Computed properties of CaCoC (P4/nmm)

CaCoC was modelled from CaFeC (P4/nmm) by replacing Fe by Co.

The geometry is from r2SCAN (VASP, 520 eV cutoff) under symmetry constraints. Single-point runs followed with the hybrid HSE06 (VASP). Values from PBEsol (GPAW) and the machine-learned potential PET-OMat-S follow a separate relaxation.

Computing times, on virtual CPUs of a shared Intel Xeon server
Method | k-points | One run
r2SCAN (VASP) | 12×12×5 | not given
PBEsol (GPAW) | 12×12×5 | 2.8 min on 2 CPUs
MS-B86bl (VASP) | 12×12×5 | not given
HSE06 (VASP) | 10×10×4 | not given
PET-OMat-S | n/a | under 1 s on 1 CPU
PBEsol+DMFT (w2dynamics) | 10×10×4 | not given
One run is the wall time to compute the 6-atom cell from scratch, at fixed geometry with those k-points, plus any analysis of its bands, orbitals and charges, which differs between methods. HSE06 (VASP) takes its exact exchange from every second k-point along each axis. DMFT's k-points and times are for primitive cells, which can have fewer atoms, and one run covers its bands and all the iterations of its loop.

The properties listed below are for a state with no moment on Co. The formation energy's elemental references include diamond-cubic C. HSE06 tends to make a metal's bands too wide and its moments too large, so a GGA is often nearer to measurement. The density of states is a broadened average over interpolated bands, and can be 20% or more from the value at the Fermi level itself.

The crystal is tetragonal (P4/nmm). Its primitive cell in fractional coordinates:
a, b, c = 3.337, 3.337, 8.317 Å; α, β, γ = 90°, 90°, 90°
C 0.5 0 0.8789
C 0 0.5 0.1211
Ca 0.5 0 0.2928
Ca 0 0.5 0.7072
Co 0 0 0
Co 0.5 0.5 0

At 0 K, PET-OMat-S finds no imaginary vibration in a supercell of 24 atoms.

Property | Method and value
Formation energy (eV/atom) | r2SCAN gives −0.127, PBEsol gives −0.154, PET-OMat-S gives −0.126
Volume per atom (Å³) | r2SCAN gives 15.44, PBEsol gives 15.12, PET-OMat-S gives 15.75
Bulk modulus (GPa) | PET-OMat-S gives 69
Density of states at E_F (states/eV per atom) | r2SCAN gives 0.39, HSE06 gives 0.24, PBEsol gives 0.44

It has no band gap in r2SCAN, and the states at the Fermi level are mainly Co d. It has none in HSE06 either. Dynamical mean-field theory (PBEsol+DMFT in w2dynamics; U = 7.3 eV and J = 0.88 eV on Co d) describes the paramagnet at 600 K. Such results depend on U and J. The paramagnet is a Fermi liquid. It has a mass enhancement of 1.1 and no large unscreened d moment.